Computed properties of La2Au2Cu3Pt (Cm)

La2Au2Cu3Pt was modelled from LaAuCu2 (Amm2) by relaxing it anew from a structure of space group Cmcm, then replacing 25% of the Cu by Pt in an ordered pattern.

Method
Structure relaxed by r2SCAN in the program VASP. Relaxed separately: PBEsol (GPAW) and the machine-learned potential PET-MAD-S 1.6.

Computing times, on virtual CPUs of a shared Intel Xeon server
Method | k-points | One run
r2SCAN (VASP) | 9×9×6 | not given
r2SCAN (GPAW) | 9×9×6 | 44 min on 8 CPUs
PBEsol (GPAW) | 9×9×6 | 7.4 min on 8 CPUs
PET-MAD-S 1.6 | n/a | under 1 s on 1 CPU
One run is the wall time to compute the 8-atom cell from scratch, at fixed geometry with those k-points, plus any analysis of its bands, orbitals and charges, which differs between methods.

The density of states is a broadened average over interpolated bands, and can be 20% or more from the value at the Fermi level itself.

Structure
data_La2Au2Cu3Pt
_symmetry_space_group_name_H-M 'Cm'
_symmetry_Int_Tables_number 8
_cell_length_a 10.459
_cell_length_b 4.467
_cell_length_c 6.744
_cell_angle_alpha 90
_cell_angle_beta 91.84
_cell_angle_gamma 90
loop_
_atom_site_label
_atom_site_fract_x
_atom_site_fract_y
_atom_site_fract_z
Pt1 0.4013 0 0.0603
Cu1 0.627 0 0.9295
Cu2 0.61 0 0.5644
Cu3 0.3832 0 0.439
La1 0.088 0 0.2439
La2 0.9035 0 0.7584
Au1 0.7902 0 0.2679
Au2 0.1967 0 0.7365

Properties
Property | Method and value
Formation energy (eV/atom) | r2SCAN gives −0.576, PBEsol gives −0.496, PET-MAD-S 1.6 gives −0.543
Volume per atom (Å³) | r2SCAN gives 19.68, PBEsol gives 19.15, PET-MAD-S 1.6 gives 19.68
Bulk modulus (GPa) | PET-MAD-S 1.6 gives 87
Density of states within 0.4 eV of E_F (states/eV per atom) | r2SCAN gives 0.42, PBEsol gives 0.45

It has no band gap in r2SCAN.

Stability
At 0 K, PET-MAD-S 1.6 finds no imaginary vibration in a supercell of 64 atoms. Its r2SCAN energy of mixing from LaAuCu2 and LaAuPt2 in the Cmcm structure is −64 meV/atom.